Relaxed structures: NaHgPbSb

The amount of Bi in NaHgPbSb was varied, by putting it in place of one Pb atom in cells of 64, 32 and 16 atoms. In each cell the atoms and the lattice relaxed.

NaHgPbSb (F-43m), relaxed in vdW-DF3-opt2 (Quantum ESPRESSO):
{"group": "F-43m", "cell": {"a": 7.643}, "sites": [["Hg", "4c", 0.25, 0.25, 0.25], ["Na", "4a", 0, 0, 0], ["Pb", "4b", 0, 0, 0.5], ["Sb", "4d", 0.25, 0.25, 0.75]]}

NaHgPbSb (F-43m), relaxed in r2SCAN+rVV10 (our DFT code):
{"group": "F-43m", "cell": {"a": 7.633}, "sites": [["Hg", "4c", 0.25, 0.25, 0.25], ["Na", "4a", 0, 0, 0], ["Pb", "4b", 0, 0, 0.5], ["Sb", "4d", 0.25, 0.25, 0.75]]}

NaHgPbSb (F-43m), relaxed in HSE06 (our DFT code):
{"group": "F-43m", "cell": {"a": 7.7}, "sites": [["Hg", "4c", 0.25, 0.25, 0.25], ["Na", "4a", 0, 0, 0], ["Pb", "4b", 0, 0, 0.5], ["Sb", "4d", 0.25, 0.25, 0.75]]}

NaHgPbSb (F-43m), relaxed in r2SCANh (VASP):
{"group": "F-43m", "cell": {"a": 7.678}, "sites": [["Hg", "4c", 0.25, 0.25, 0.25], ["Na", "4a", 0, 0, 0], ["Pb", "4b", 0, 0, 0.5], ["Sb", "4d", 0.25, 0.25, 0.75]]}

Bi substituting for Pb in NaHgPbSb (F-43m), 6.25% Bi, relaxed in r2SCAN (our DFT code):
{"group": "I-43m", "cell": {"a": 15.382}, "sites": [["Bi", "2a", 0, 0, 0], ["Hg", "8c", 0.1266, 0.1266, 0.8734], ["Hg", "24g", 0.1253, 0.3747, 0.6253], ["Na", "8c", 0.2499, 0.2499, 0.7501], ["Na", "12d", 0, 0.25, 0.5], ["Na", "12e", 0, 0, 0.2507], ["Pb", "6b", 0, 0, 0.5], ["Pb", "24g", 0.0002, 0.2502, 0.2502], ["Sb", "8c", 0.1216, 0.1216, 0.1216], ["Sb", "24g", 0.1243, 0.1243, 0.6258]]}

Bi substituting for Pb in NaHgPbSb (F-43m), 6.25% Bi, relaxed in PBEsol (our DFT code):
{"group": "I-43m", "cell": {"a": 15.156}, "sites": [["Bi", "2a", 0, 0, 0], ["Hg", "8c", 0.1262, 0.1262, 0.8738], ["Hg", "24g", 0.1249, 0.3748, 0.6252], ["Na", "8c", 0.2498, 0.2498, 0.2498], ["Na", "12d", 0, 0.25, 0.5], ["Na", "12e", 0, 0, 0.2507], ["Pb", "6b", 0, 0, 0.5], ["Pb", "24g", 0.0004, 0.2502, 0.2502], ["Sb", "8c", 0.1222, 0.1222, 0.1222], ["Sb", "24g", 0.1244, 0.1244, 0.626]]}

Bi substituting for Pb in NaHgPbSb (F-43m), 6.25% Bi, relaxed in r2SCAN+rVV10 (our DFT code):
{"group": "I-43m", "cell": {"a": 15.258}, "sites": [["Bi", "2a", 0, 0, 0], ["Hg", "8c", 0.1266, 0.1266, 0.8734], ["Hg", "24g", 0.1252, 0.3747, 0.6253], ["Na", "8c", 0.25, 0.25, 0.25], ["Na", "12d", 0, 0.25, 0.5], ["Na", "12e", 0, 0, 0.2505], ["Pb", "6b", 0, 0, 0.5], ["Pb", "24g", 0.0004, 0.2503, 0.2503], ["Sb", "8c", 0.1219, 0.1219, 0.1219], ["Sb", "24g", 0.1242, 0.1242, 0.626]]}

Bi substituting for Pb in NaHgPbSb (F-43m), 6.25% Bi, relaxed in LDA (CP2K):
{"group": "I-43m", "cell": {"a": 14.892}, "sites": [["Bi", "2a", 0, 0, 0], ["Hg", "8c", 0.1279, 0.1279, 0.8721], ["Hg", "24g", 0.1249, 0.3748, 0.6252], ["Na", "8c", 0.2499, 0.2499, 0.2499], ["Na", "12d", 0, 0.25, 0.5], ["Na", "12e", 0, 0, 0.2499], ["Pb", "6b", 0, 0, 0.5], ["Pb", "24g", 0.0015, 0.2504, 0.2504], ["Sb", "8c", 0.1231, 0.1231, 0.1231], ["Sb", "24g", 0.1238, 0.1238, 0.6265]]}

Bi substituting for Pb in NaHgPbSb (F-43m), 12.5% Bi, relaxed in r2SCAN (our DFT code):
{"group": "F-43m", "cell": {"a": 15.398}, "sites": [["Bi", "4d", 0.25, 0.25, 0.75], ["Hg", "16e", 0.1233, 0.1233, 0.1233], ["Hg", "16e", 0.1235, 0.1235, 0.6235], ["Na", "4a", 0, 0, 0], ["Na", "4b", 0, 0, 0.5], ["Na", "24g", 0.0007, 0.25, 0.25], ["Pb", "4c", 0.25, 0.25, 0.25], ["Pb", "24f", 0, 0, 0.2502], ["Sb", "16e", 0.1249, 0.1249, 0.3751], ["Sb", "16e", 0.1282, 0.1282, 0.8718]]}

Bi substituting for Pb in NaHgPbSb (F-43m), 12.5% Bi, relaxed in PBEsol (our DFT code):
{"group": "F-43m", "cell": {"a": 15.146}, "sites": [["Bi", "4d", 0.25, 0.25, 0.75], ["Hg", "16e", 0.1243, 0.1243, 0.1243], ["Hg", "16e", 0.1248, 0.1248, 0.6248], ["Na", "4a", 0, 0, 0], ["Na", "4b", 0, 0, 0.5], ["Na", "24g", 0.0003, 0.25, 0.75], ["Pb", "4c", 0.25, 0.25, 0.25], ["Pb", "24f", 0, 0, 0.2508], ["Sb", "16e", 0.1261, 0.1261, 0.3739], ["Sb", "16e", 0.1269, 0.1269, 0.8731]]}

Bi substituting for Pb in NaHgPbSb (F-43m), 12.5% Bi, relaxed in vdW-DF3-opt2 (Quantum ESPRESSO):
{"group": "F-43m", "cell": {"a": 15.295}, "sites": [["Bi", "4d", 0.25, 0.25, 0.75], ["Hg", "16e", 0.1236, 0.1236, 0.6236], ["Hg", "16e", 0.1237, 0.1237, 0.1237], ["Na", "4a", 0, 0, 0], ["Na", "4b", 0, 0, 0.5], ["Na", "24g", 0.0009, 0.25, 0.25], ["Pb", "4c", 0.25, 0.25, 0.25], ["Pb", "24f", 0, 0, 0.25], ["Sb", "16e", 0.1246, 0.1246, 0.3754], ["Sb", "16e", 0.1274, 0.1274, 0.8726]]}

Bi substituting for Pb in NaHgPbSb (F-43m), 12.5% Bi, relaxed in r2SCAN+rVV10 (our DFT code):
{"group": "F-43m", "cell": {"a": 15.26}, "sites": [["Bi", "4d", 0.25, 0.25, 0.75], ["Hg", "16e", 0.1237, 0.1237, 0.1237], ["Hg", "16e", 0.1238, 0.1238, 0.6238], ["Na", "4a", 0, 0, 0], ["Na", "4b", 0, 0, 0.5], ["Na", "24g", 0.0003, 0.25, 0.25], ["Pb", "4c", 0.25, 0.25, 0.25], ["Pb", "24f", 0, 0, 0.2504], ["Sb", "16e", 0.1258, 0.1258, 0.3742], ["Sb", "16e", 0.1281, 0.1281, 0.8719]]}

Bi substituting for Pb in NaHgPbSb (F-43m), 12.5% Bi, relaxed in HSE06 (our DFT code):
{"group": "F-43m", "cell": {"a": 15.387}, "sites": [["Bi", "4d", 0.25, 0.25, 0.75], ["Hg", "16e", 0.1242, 0.1242, 0.1242], ["Hg", "16e", 0.1242, 0.1242, 0.6242], ["Na", "4a", 0, 0, 0], ["Na", "4b", 0, 0, 0.5], ["Na", "24g", 0.0003, 0.25, 0.25], ["Pb", "4c", 0.25, 0.25, 0.25], ["Pb", "24f", 0, 0, 0.2502], ["Sb", "16e", 0.1251, 0.1251, 0.3749], ["Sb", "16e", 0.1286, 0.1286, 0.8714]]}

Bi substituting for Pb in NaHgPbSb (F-43m), 12.5% Bi, relaxed in LDA (CP2K):
{"group": "F-43m", "cell": {"a": 14.896}, "sites": [["Bi", "4d", 0.25, 0.25, 0.75], ["Hg", "16e", 0.1237, 0.1237, 0.6238], ["Hg", "16e", 0.1242, 0.1242, 0.1242], ["Na", "4a", 0, 0, 0], ["Na", "4b", 0, 0, 0.5], ["Na", "24g", 0.0003, 0.25, 0.75], ["Pb", "4c", 0.25, 0.25, 0.25], ["Pb", "24f", 0, 0, 0.2505], ["Sb", "16e", 0.126, 0.126, 0.874], ["Sb", "16e", 0.1264, 0.1264, 0.3736]]}

Bi substituting for Pb in NaHgPbSb (F-43m), 25% Bi, spin-polarized, relaxed in r2SCAN (our DFT code):
{"group": "P-43m", "cell": {"a": 7.687}, "sites": [["Bi", "1b", 0.5, 0.5, 0.5], ["Hg", "4e", 0.2428, 0.2428, 0.7572], ["Na", "1a", 0, 0, 0], ["Na", "3c", 0, 0.5, 0.5], ["Pb", "3d", 0, 0, 0.5], ["Sb", "4e", 0.2594, 0.2594, 0.2594]]}

Bi substituting for Pb in NaHgPbSb (F-43m), 25% Bi, spin-polarized, relaxed in PBEsol (our DFT code) (doubtful):
{"group": "P-43m", "cell": {"a": 7.571}, "sites": [["Bi", "1b", 0.5, 0.5, 0.5], ["Hg", "4e", 0.2462, 0.2462, 0.7538], ["Na", "1a", 0, 0, 0], ["Na", "3c", 0, 0.5, 0.5], ["Pb", "3d", 0, 0, 0.5], ["Sb", "4e", 0.2562, 0.2562, 0.2562]]}

Bi substituting for Pb in NaHgPbSb (F-43m), 25% Bi, spin-polarized, relaxed in LDA (GPAW) (doubtful):
{"group": "P-43m", "cell": {"a": 7.464}, "sites": [["Bi", "1b", 0.5, 0.5, 0.5], ["Hg", "4e", 0.2461, 0.2461, 0.7539], ["Na", "1a", 0, 0, 0], ["Na", "3c", 0, 0.5, 0.5], ["Pb", "3d", 0, 0, 0.5], ["Sb", "4e", 0.2553, 0.2553, 0.2553]]}

Bi substituting for Pb in NaHgPbSb (F-43m), 25% Bi, spin-polarized, relaxed in r2SCAN+rVV10 (our DFT code):
{"group": "P-43m", "cell": {"a": 7.624}, "sites": [["Bi", "1b", 0.5, 0.5, 0.5], ["Hg", "4e", 0.2428, 0.2428, 0.7572], ["Na", "1a", 0, 0, 0], ["Na", "3c", 0, 0.5, 0.5], ["Pb", "3d", 0, 0, 0.5], ["Sb", "4e", 0.2589, 0.2589, 0.2589]]}
